Relaxed structures: Hf5Zr2N7

The amount of C in Hf5Zr2N7 was varied, by putting it in place of one N atom (site 2 of 4) in cells of 70, 28 and 14 atoms. In each cell the atoms and the lattice relaxed.

Hf5Zr2N7 (I4/mmm), relaxed in PBEsol (our DFT code):
{"group": "I4/mmm", "cell": {"a": 3.194, "c": 31.6}, "sites": [["Hf", "2a", 0, 0, 0], ["Hf", "4e", 0, 0, 0.2862], ["Hf", "4e", 0, 0, 0.4283], ["N", "2b", 0, 0, 0.5], ["N", "4e", 0, 0, 0.0706], ["N", "4e", 0, 0, 0.2152], ["N", "4e", 0, 0, 0.3572], ["Zr", "4e", 0, 0, 0.1428]]}

Hf5Zr2N7 (I4/mmm), relaxed in vdW-DF2 (VASP):
{"group": "I4/mmm", "cell": {"a": 3.282, "c": 32.472}, "sites": [["Hf", "2a", 0, 0, 0], ["Hf", "4e", 0, 0, 0.2866], ["Hf", "4e", 0, 0, 0.4279], ["N", "2b", 0, 0, 0.5], ["N", "4e", 0, 0, 0.0701], ["N", "4e", 0, 0, 0.2157], ["N", "4e", 0, 0, 0.3572], ["Zr", "4e", 0, 0, 0.1427]]}

Hf5Zr2N7 (I4/mmm), relaxed in r2SCAN+SOC (our DFT code):
{"group": "I4/mmm", "cell": {"a": 3.212, "c": 31.78}, "sites": [["Hf", "2a", 0, 0, 0], ["Hf", "4e", 0, 0, 0.2864], ["Hf", "4e", 0, 0, 0.4281], ["N", "2b", 0, 0, 0.5], ["N", "4e", 0, 0, 0.0703], ["N", "4e", 0, 0, 0.2155], ["N", "4e", 0, 0, 0.3572], ["Zr", "4e", 0, 0, 0.1427]]}

Hf5Zr2N7 (I4/mmm), relaxed in HSE06 (our DFT code):
{"group": "I4/mmm", "cell": {"a": 3.206, "c": 31.72}, "sites": [["Hf", "2a", 0, 0, 0], ["Hf", "4e", 0, 0, 0.2864], ["Hf", "4e", 0, 0, 0.428], ["N", "2b", 0, 0, 0.5], ["N", "4e", 0, 0, 0.0705], ["N", "4e", 0, 0, 0.2153], ["N", "4e", 0, 0, 0.3572], ["Zr", "4e", 0, 0, 0.1427]]}

C substituting for N (site 2 of 4) in Hf5Zr2N7 (I4/mmm), 2.86% C, relaxed in r2SCAN (our DFT code):
{"group": "I4", "cell": {"a": 7.185, "c": 31.862}, "sites": [["C", "2a", 0, 0, 0.6707], ["Hf", "2a", 0, 0, 0.0284], ["Hf", "2a", 0, 0, 0.1718], ["Hf", "2a", 0, 0, 0.3134], ["Hf", "2a", 0, 0, 0.6007], ["Hf", "2a", 0, 0, 0.8865], ["Hf", "8c", 0.097, 0.2971, 0.6718], ["Hf", "8c", 0.0995, 0.2997, 0.528], ["Hf", "8c", 0.1, 0.3001, 0.8137], ["Hf", "8c", 0.1, 0.2999, 0.3864], ["Hf", "8c", 0.1006, 0.2998, 0.1], ["N", "2a", 0, 0, 0.1001], ["N", "2a", 0, 0, 0.2425], ["N", "2a", 0, 0, 0.3844], ["N", "2a", 0, 0, 0.5294], ["N", "2a", 0, 0, 0.8157], ["N", "2a", 0, 0, 0.9574], ["N", "8c", 0.0996, 0.2978, 0.1703], ["N", "8c", 0.0997, 0.3001, 0.0296], ["N", "8c", 0.0998, 0.2998, 0.8846], ["N", "8c", 0.0998, 0.3002, 0.3155], ["N", "8c", 0.0999, 0.3, 0.4572], ["N", "8c", 0.0999, 0.301, 0.743], ["N", "8c", 0.1003, 0.3016, 0.5997], ["Zr", "2a", 0, 0, 0.4571], ["Zr", "2a", 0, 0, 0.7422], ["Zr", "8c", 0.1001, 0.2999, 0.9573], ["Zr", "8c", 0.1005, 0.2996, 0.2428]]}

C substituting for N (site 2 of 4) in Hf5Zr2N7 (I4/mmm), 2.86% C, relaxed in PBEsol (our DFT code):
{"group": "I4", "cell": {"a": 7.143, "c": 31.669}, "sites": [["C", "2a", 0, 0, 0.6708], ["Hf", "2a", 0, 0, 0.0285], ["Hf", "2a", 0, 0, 0.1717], ["Hf", "2a", 0, 0, 0.3136], ["Hf", "2a", 0, 0, 0.6005], ["Hf", "2a", 0, 0, 0.8863], ["Hf", "8c", 0.0977, 0.298, 0.6717], ["Hf", "8c", 0.0997, 0.2998, 0.5282], ["Hf", "8c", 0.0999, 0.3, 0.8139], ["Hf", "8c", 0.1, 0.3, 0.3862], ["Hf", "8c", 0.1004, 0.2998, 0.1], ["N", "2a", 0, 0, 0.1001], ["N", "2a", 0, 0, 0.2426], ["N", "2a", 0, 0, 0.3847], ["N", "2a", 0, 0, 0.5292], ["N", "2a", 0, 0, 0.8155], ["N", "2a", 0, 0, 0.9574], ["N", "8c", 0.0999, 0.2998, 0.8849], ["N", "8c", 0.0999, 0.3001, 0.0294], ["N", "8c", 0.0999, 0.3001, 0.3152], ["N", "8c", 0.0999, 0.2999, 0.4572], ["N", "8c", 0.0999, 0.3008, 0.7429], ["N", "8c", 0.1001, 0.2982, 0.1706], ["N", "8c", 0.1002, 0.3011, 0.5998], ["Zr", "2a", 0, 0, 0.4571], ["Zr", "2a", 0, 0, 0.7425], ["Zr", "8c", 0.1001, 0.3, 0.9573], ["Zr", "8c", 0.1004, 0.2997, 0.2428]]}

C substituting for N (site 2 of 4) in Hf5Zr2N7 (I4/mmm), 7.14% C, relaxed in r2SCAN (our DFT code):
28
Lattice="-3.2173 3.2173 0 -3.2169 -3.2169 0 1.6085 1.6085 15.9458" pbc="T T T"
Hf 0 0 0.032
N -3.217 0 2.24
C 0 0 2.25
Hf -1.608 -1.608 2.293
Hf -1.609 1.609 2.298
Zr 0 0 4.528
N -1.608 -1.608 4.572
Zr -3.217 0 4.562
N -1.609 1.609 4.563
Hf -1.608 -1.608 6.824
Hf -1.609 1.609 6.811
N -3.217 0 6.877
N 0 0 6.881
N -1.608 -1.608 9.069
Hf -3.217 0 9.127
N -1.609 1.609 9.078
Hf 0 0 9.151
Zr -1.608 -1.608 11.375
N -3.217 0 11.384
N 0 0 11.392
Zr -1.609 1.609 11.413
Hf -3.217 0 13.641
Hf 0 0 13.633
N -1.608 -1.608 13.697
N -1.609 1.609 13.708
N -3.217 0 15.928
N 0 0 15.921
Hf -1.609 1.609 15.938

C substituting for N (site 2 of 4) in Hf5Zr2N7 (I4/mmm), 7.14% C, relaxed in PBEsol (our DFT code):
28
Lattice="-3.1983 3.1983 0 -3.1982 -3.1982 0 1.5991 1.5991 15.8461" pbc="T T T"
Hf 0 0 0.02
N -3.198 0 2.235
C 0 0 2.241
Hf -1.599 -1.599 2.275
Hf -1.599 1.599 2.277
N -1.599 -1.599 4.538
Zr -3.198 0 4.531
Zr 0 0 4.511
N -1.599 1.599 4.532
Hf -1.599 -1.599 6.784
N -3.198 0 6.824
N 0 0 6.832
Hf -1.599 1.599 6.775
N -1.599 -1.599 9.022
N -1.599 1.599 9.029
Hf -3.198 0 9.066
Hf 0 0 9.085
Zr -1.599 -1.599 11.307
N -3.198 0 11.316
N 0 0 11.321
Zr -1.599 1.599 11.334
N -1.599 -1.599 13.602
Hf -3.198 0 13.564
Hf 0 0 13.557
N -1.599 1.599 13.612
N -3.198 0 15.833
N 0 0 15.828
Hf -1.599 1.599 15.84

C substituting for N (site 2 of 4) in Hf5Zr2N7 (I4/mmm), 14.3% C, relaxed in r2SCAN (our DFT code):
14
Lattice="0 -3.2238 0 -3.2238 0 0 1.6119 -1.6119 -15.9723" pbc="T T T"
Hf -1.612 -1.612 -15.947
Hf 0 -3.224 -13.681
C -1.612 -1.612 -13.716
N 0 -3.224 -11.376
Zr -1.612 -1.612 -11.427
Hf 0 -3.224 -9.128
N -1.612 -1.612 -9.078
N 0 -3.224 -6.887
Hf -1.612 -1.612 -6.81
Zr 0 -3.224 -4.574
N -1.612 -1.612 -4.557
N 0 -3.224 -2.258
Hf -1.612 -1.612 -2.318
N -1.612 -1.612 -0.047

C substituting for N (site 2 of 4) in Hf5Zr2N7 (I4/mmm), 14.3% C, relaxed in PBEsol (our DFT code):
14
Lattice="0 -3.2043 0 -3.2043 0 0 1.6022 -1.6022 -15.8733" pbc="T T T"
Hf -1.602 -1.602 -15.859
Hf 0 -3.204 -13.599
C -1.602 -1.602 -13.626
N 0 -3.204 -11.314
Zr -1.602 -1.602 -11.347
Hf 0 -3.204 -9.07
N -1.602 -1.602 -9.028
N 0 -3.204 -6.833
Hf -1.602 -1.602 -6.778
Zr 0 -3.204 -4.542
N -1.602 -1.602 -4.533
N 0 -3.204 -2.251
Hf -1.602 -1.602 -2.296
N -1.602 -1.602 -0.037

C substituting for N (site 2 of 4) in Hf5Zr2N7 (I4/mmm), 14.3% C, relaxed in vdW-DF2 (VASP):
14
Lattice="0 -3.2916 0 -3.2916 0 0 1.6458 -1.6458 -16.302" pbc="T T T"
Hf -1.646 -1.646 -16.264
Hf 0 -3.292 -13.958
C -1.646 -1.646 -14.003
Zr -1.646 -1.646 -11.674
N 0 -3.292 -11.609
Hf 0 -3.292 -9.323
N -1.646 -1.646 -9.263
N 0 -3.292 -7.039
Hf -1.646 -1.646 -6.946
Zr 0 -3.292 -4.67
N -1.646 -1.646 -4.649
Hf -1.646 -1.646 -2.37
N 0 -3.292 -2.297
N -1.646 -1.646 -0.049

C substituting for N (site 2 of 4) in Hf5Zr2N7 (I4/mmm), 14.3% C, relaxed in r2SCAN+SOC (our DFT code):
14
Lattice="0 -3.2227 0 -3.2227 0 0 1.6113 -1.6113 -15.9664" pbc="T T T"
Hf -1.611 -1.611 -15.942
Hf 0 -3.223 -13.677
C -1.611 -1.611 -13.712
N 0 -3.223 -11.371
Zr -1.611 -1.611 -11.423
Hf 0 -3.223 -9.124
N -1.611 -1.611 -9.074
N 0 -3.223 -6.886
Hf -1.611 -1.611 -6.807
Zr 0 -3.223 -4.573
N -1.611 -1.611 -4.555
N 0 -3.223 -2.256
Hf -1.611 -1.611 -2.317
N -1.611 -1.611 -0.048

C substituting for N (site 2 of 4) in Hf5Zr2N7 (I4/mmm), 14.3% C, relaxed in HSE06 (our DFT code):
14
Lattice="0 -3.217 0 -3.217 0 0 1.6085 -1.6085 -15.9415" pbc="T T T"
Hf -1.608 -1.608 -15.918
Hf 0 -3.217 -13.652
C -1.608 -1.608 -13.684
N 0 -3.217 -11.354
Zr -1.608 -1.608 -11.404
Hf 0 -3.217 -9.113
N -1.608 -1.608 -9.066
N 0 -3.217 -6.869
Hf -1.608 -1.608 -6.797
Zr 0 -3.217 -4.566
N -1.608 -1.608 -4.55
N 0 -3.217 -2.259
Hf -1.608 -1.608 -2.313
N -1.608 -1.608 -0.046
